Relaxed structures: K3Ag3Sb2

In K3Ag3Sb2, a fraction x of the Sb atoms was replaced by As. Every composition used one cell of 8 atoms with 2 of these sites, and the atoms and the lattice relaxed.

K3Ag3Sb2 (R-3m), relaxed in HSE06 (our DFT code):
{"group": "R-3m", "cell": {"a": 6.239, "c": 22.847}, "sites": [["Ag", "9d", 0, 0.5, 0.5], ["K", "3a", 0, 0, 0], ["K", "6c", 0, 0, 0.411], ["Sb", "6c", 0, 0, 0.256]]}

K3Ag3Sb2 (R-3m), relaxed in PBEsol (our DFT code):
{"group": "R-3m", "cell": {"a": 6.077, "c": 22.415}, "sites": [["Ag", "9d", 0, 0.5, 0.5], ["K", "3a", 0, 0, 0], ["K", "6c", 0, 0, 0.4138], ["Sb", "6c", 0, 0, 0.2581]]}

K3Ag3Sb2 (R-3m), relaxed in vdW-DF3-opt2 (Quantum ESPRESSO):
{"group": "R-3m", "cell": {"a": 6.098, "c": 22.437}, "sites": [["Ag", "9d", 0, 0.5, 0.5], ["K", "3a", 0, 0, 0], ["K", "6c", 0, 0, 0.4146], ["Sb", "6c", 0, 0, 0.2598]]}

K3Ag3Sb2 (R-3m), relaxed in LDA (Quantum ESPRESSO):
{"group": "R-3m", "cell": {"a": 5.933, "c": 21.99}, "sites": [["Ag", "9d", 0, 0.5, 0.5], ["K", "3a", 0, 0, 0], ["K", "6c", 0, 0, 0.4148], ["Sb", "6c", 0, 0, 0.2601]]}

K3Ag3SbAs (R3m), relaxed in HSE06 (our DFT code):
{"group": "R3m", "cell": {"a": 6.164, "c": 22.153}, "sites": [["Ag", "9b", 0.1689, 0.3377, 0.8366], ["As", "3a", 0, 0, 0.2541], ["K", "3a", 0, 0, 0.4059], ["K", "3a", 0, 0, 0.5879], ["K", "3a", 0, 0, 0.9975], ["Sb", "3a", 0, 0, 0.745]]}

K3Ag3SbAs (R3m), relaxed in PBEsol (our DFT code):
{"group": "R3m", "cell": {"a": 6.008, "c": 21.796}, "sites": [["Ag", "9b", 0.1683, 0.3365, 0.8367], ["As", "3a", 0, 0, 0.2559], ["K", "3a", 0, 0, 0.4087], ["K", "3a", 0, 0, 0.586], ["K", "3a", 0, 0, 0.9964], ["Sb", "3a", 0, 0, 0.7429]]}

K3Ag3SbAs (R3m), relaxed in r2SCAN (our DFT code):
{"group": "R3m", "cell": {"a": 6.068, "c": 22.13}, "sites": [["Ag", "9b", 0.1684, 0.3368, 0.8368], ["As", "3a", 0, 0, 0.2555], ["K", "3a", 0, 0, 0.4076], ["K", "3a", 0, 0, 0.5867], ["K", "3a", 0, 0, 0.996], ["Sb", "3a", 0, 0, 0.7438]]}

K3Ag3SbAs (R3m), relaxed in vdW-DF3-opt2 (Quantum ESPRESSO):
{"group": "R3m", "cell": {"a": 6.03, "c": 21.838}, "sites": [["Ag", "9b", 0.0027, 0.5013, 0.4967], ["As", "3a", 0, 0, 0.7423], ["K", "3a", 0, 0, 0.0038], ["K", "3a", 0, 0, 0.4148], ["K", "3a", 0, 0, 0.5903], ["Sb", "3a", 0, 0, 0.2587]]}

K3Ag3SbAs (R3m), relaxed in LDA (Quantum ESPRESSO):
{"group": "R3m", "cell": {"a": 5.869, "c": 21.424}, "sites": [["Ag", "9b", 0.0021, 0.5011, 0.4965], ["As", "3a", 0, 0, 0.7421], ["K", "3a", 0, 0, 0.0043], ["K", "3a", 0, 0, 0.4147], ["K", "3a", 0, 0, 0.5904], ["Sb", "3a", 0, 0, 0.259]]}

K3Ag3As2 (R-3m), relaxed in HSE06 (our DFT code):
{"group": "R-3m", "cell": {"a": 6.071, "c": 21.466}, "sites": [["Ag", "9d", 0, 0.5, 0.5], ["As", "6c", 0, 0, 0.2533], ["K", "3a", 0, 0, 0], ["K", "6c", 0, 0, 0.4073]]}

K3Ag3As2 (R-3m), relaxed in PBEsol (our DFT code):
{"group": "R-3m", "cell": {"a": 5.925, "c": 21.152}, "sites": [["Ag", "9d", 0, 0.5, 0.5], ["As", "6c", 0, 0, 0.255], ["K", "3a", 0, 0, 0], ["K", "6c", 0, 0, 0.4093]]}

K3Ag3As2 (R-3m), relaxed in vdW-DF3-opt2 (Quantum ESPRESSO):
{"group": "R-3m", "cell": {"a": 5.95, "c": 21.218}, "sites": [["Ag", "9d", 0, 0.5, 0.5], ["As", "6c", 0, 0, 0.2569], ["K", "3a", 0, 0, 0], ["K", "6c", 0, 0, 0.4101]]}

K3Ag3As2 (R-3m), relaxed in LDA (Quantum ESPRESSO):
{"group": "R-3m", "cell": {"a": 5.795, "c": 20.816}, "sites": [["Ag", "9d", 0, 0.5, 0.5], ["As", "6c", 0, 0, 0.257], ["K", "3a", 0, 0, 0], ["K", "6c", 0, 0, 0.41]]}
